Relaxed structures: Cd4ZnS4Te

In Cd4ZnS4Te, one S atom in 12 (next to 4 Cd) was replaced by As, Se or Br. All runs used one cell of 30 atoms, in which the atoms and the lattice relaxed.

As substituting for S (next to 4 Cd) in Cd4ZnS4Te (I-4m2), 1 in 12, relaxed in r2SCAN:
30
Lattice="4.1462 4.1312 0 8.292 -4.1308 0 -2.0731 -2.0656 -15.1813" pbc="T T T"
S 6.208 -4.114 -14.015
S 2.073 0 -14.028
S 6.23 -0.016 -14.015
Cd 4.146 -4.131 -12.512
Cd 0.004 -0.012 -12.505
Cd 4.142 0.012 -12.505
As 0 -2.066 -10.959
S 4.185 -2.093 -10.977
S 8.253 -2.038 -10.977
Cd 2.098 -2.052 -9.52
Cd 6.219 -2.065 -9.497
Cd 10.34 -2.079 -9.52
Te 6.188 -4.137 -7.558
Te 6.25 0.006 -7.558
Te 2.073 0 -7.542
Cd 8.28 -4.135 -5.673
Cd 4.158 0.005 -5.673
Cd 8.292 0 -5.628
S 4.147 -2.053 -4.182
S 8.291 -2.078 -4.182
S 4.146 2.066 -4.192
Cd 6.219 -2.065 -2.674
Cd 2.079 2.06 -2.683
Cd 6.213 2.071 -2.683
S 2.073 0 -1.218
S 6.214 0.005 -1.223
S 10.37 -0.004 -1.223
Zn 0.006 0.004 -0.003
Zn 4.14 -0.004 -0.003
Zn 8.292 0 -0.023

As substituting for S (next to 4 Cd) in Cd4ZnS4Te (I-4m2), 1 in 12, relaxed in PBEsol:
30
Lattice="4.1058 4.0906 0 8.2105 -4.0895 0 -2.0529 -2.0453 -15.0707" pbc="T T T"
S 6.147 -4.073 -13.903
S 2.053 0 -13.917
S 6.169 -0.016 -13.903
Cd 4.105 -4.09 -12.411
Cd 0.004 -0.009 -12.411
Cd 4.101 0.009 -12.411
S 4.144 -2.069 -10.893
As 0 -2.045 -10.87
S 8.172 -2.021 -10.893
Cd 10.229 -2.058 -9.442
Cd 2.087 -2.031 -9.442
Cd 6.158 -2.045 -9.423
Te 6.123 -4.097 -7.506
Te 2.053 0 -7.489
Te 6.193 0.008 -7.506
Cd 8.196 -4.096 -5.638
Cd 4.12 0.007 -5.638
Cd 8.211 0.001 -5.585
S 8.21 -2.059 -4.157
S 4.106 -2.03 -4.157
S 4.106 2.045 -4.167
Cd 6.158 -2.045 -2.663
Cd 2.059 2.039 -2.672
Cd 6.152 2.052 -2.672
S 2.053 0 -1.214
S 6.153 0.006 -1.22
S 10.269 -0.005 -1.22
Zn 0.005 0.005 -0.004
Zn 4.1 -0.004 -0.004
Zn 8.211 0.001 -0.024

Se substituting for S (next to 4 Cd) in Cd4ZnS4Te (I-4m2), 1 in 12, relaxed in r2SCAN:
30
Lattice="4.1948 4.1944 0 8.3892 -4.1939 0 -2.0974 -2.0972 -14.8173" pbc="T T T"
S 6.283 -4.187 -13.673
S 2.097 0 -13.681
S 6.301 -0.007 -13.673
Cd 4.195 -4.194 -12.204
Cd 8.389 -4.141 -12.235
Cd 4.195 -0.052 -12.235
Se 0 -2.097 -10.699
S 4.215 -2.114 -10.73
S 8.369 -2.08 -10.73
Cd 2.183 -2.098 -9.19
Cd 6.292 -2.097 -9.248
Cd 10.401 -2.095 -9.19
Te 6.284 -4.175 -7.386
Te 2.097 0 -7.367
Te 6.3 -0.019 -7.386
Cd -0.009 -0.009 -5.551
Cd 4.204 0.01 -5.551
Cd 8.389 0 -5.545
S 4.195 -2.093 -4.088
S 8.389 -2.101 -4.088
S 4.195 2.097 -4.081
Cd 6.292 -2.097 -2.632
Cd 10.484 -2.098 -2.631
Cd 6.294 2.098 -2.631
S 2.097 0 -1.182
S 6.289 0.001 -1.182
S 10.49 -0.001 -1.182
Zn 0.005 0.004 -0.019
Zn 4.189 -0.004 -0.019
Zn 8.389 0 -0.025

Se substituting for S (next to 4 Cd) in Cd4ZnS4Te (I-4m2), 1 in 12, relaxed in PBEsol:
30
Lattice="4.155 4.1544 0 8.3091 -4.1536 0 -2.0775 -2.0772 -14.7081" pbc="T T T"
S 6.223 -4.147 -13.565
S 2.077 0 -13.574
S 6.241 -0.006 -13.565
Cd 4.154 -4.154 -12.106
Cd 8.309 -4.103 -12.138
Cd 4.155 -0.051 -12.138
Se 0 -2.077 -10.61
S 4.174 -2.093 -10.645
S 8.29 -2.061 -10.645
Cd 6.232 -2.077 -9.181
Cd 2.166 -2.079 -9.118
Cd 10.298 -2.074 -9.118
Te 6.223 -4.132 -7.332
Te 2.077 0 -7.312
Te 6.241 -0.021 -7.332
Cd -0.009 -0.01 -5.512
Cd 4.164 0.011 -5.512
Cd 8.309 0.001 -5.505
S 4.154 -2.072 -4.065
S 8.309 -2.081 -4.065
S 4.155 2.077 -4.057
Cd 6.232 -2.077 -2.621
Cd 10.384 -2.077 -2.62
Cd 6.235 2.078 -2.62
S 2.077 0 -1.18
S 6.229 0.001 -1.181
S 10.39 0 -1.181
Zn 0.005 0.004 -0.019
Zn 4.15 -0.004 -0.019
Zn 8.309 0.001 -0.025

Br substituting for S (next to 4 Cd) in Cd4ZnS4Te (I-4m2), 1 in 12, relaxed in r2SCAN:
30
Lattice="4.2213 4.2317 0 8.432 -4.2212 0 -2.1107 -2.1159 -14.9193" pbc="T T T"
S 6.3 -4.223 -13.792
S 2.109 0.002 -13.808
S 6.349 0.006 -13.792
Cd 8.423 -4.034 -12.446
Cd 4.227 -0.184 -12.446
Cd 4.214 -4.225 -12.298
Br -0.002 -2.114 -10.768
S 4.229 -2.125 -10.819
S 8.421 -2.093 -10.819
Cd 6.325 -2.109 -9.346
Cd 2.379 -2.129 -9.107
Cd 10.27 -2.089 -9.107
Te 6.331 -4.159 -7.418
Te 6.319 -0.059 -7.418
Te 2.109 0.002 -7.369
Cd 8.436 0.007 -5.56
Cd -0.019 -0.019 -5.523
Cd 4.236 0.022 -5.523
S 4.217 -2.113 -4.112
S 8.433 -2.105 -4.112
S 4.22 2.118 -4.082
Cd 6.325 -2.109 -2.658
Cd 10.53 -2.102 -2.65
Cd 6.341 2.116 -2.65
S 2.109 0.002 -1.204
S 6.325 0.005 -1.198
S 10.547 0.01 -1.198
Zn 0.01 0.011 -0.064
Zn 4.208 -0.008 -0.064
Zn 8.436 0.007 -0.061

Br substituting for S (next to 4 Cd) in Cd4ZnS4Te (I-4m2), 1 in 12, relaxed in PBEsol:
30
Lattice="4.1807 4.1915 0 8.3488 -4.1789 0 -2.0903 -2.0957 -14.7997" pbc="T T T"
S 6.238 -4.182 -13.674
S 2.088 0.002 -13.691
S 6.288 0.007 -13.674
Cd 8.34 -4.001 -12.332
Cd 4.185 -0.173 -12.332
Cd 4.172 -4.183 -12.192
Br -0.002 -2.094 -10.667
S 4.185 -2.104 -10.726
S 8.34 -2.07 -10.726
Cd 6.263 -2.087 -9.274
Cd 2.347 -2.112 -9.034
Cd 10.178 -2.063 -9.034
Te 6.268 -4.11 -7.358
Te 6.257 -0.065 -7.358
Te 2.088 0.002 -7.311
Cd -0.017 -0.019 -5.484
Cd 4.194 0.023 -5.484
Cd 8.353 0.008 -5.52
S 4.174 -2.091 -4.087
S 8.351 -2.084 -4.087
S 4.179 2.098 -4.056
Cd 6.263 -2.087 -2.645
Cd 10.427 -2.08 -2.636
Cd 6.279 2.097 -2.636
S 2.088 0.002 -1.202
S 6.263 0.005 -1.196
S 10.443 0.012 -1.196
Zn 8.358 -4.168 -0.061
Zn 4.167 -0.007 -0.061
Zn 8.353 0.008 -0.057
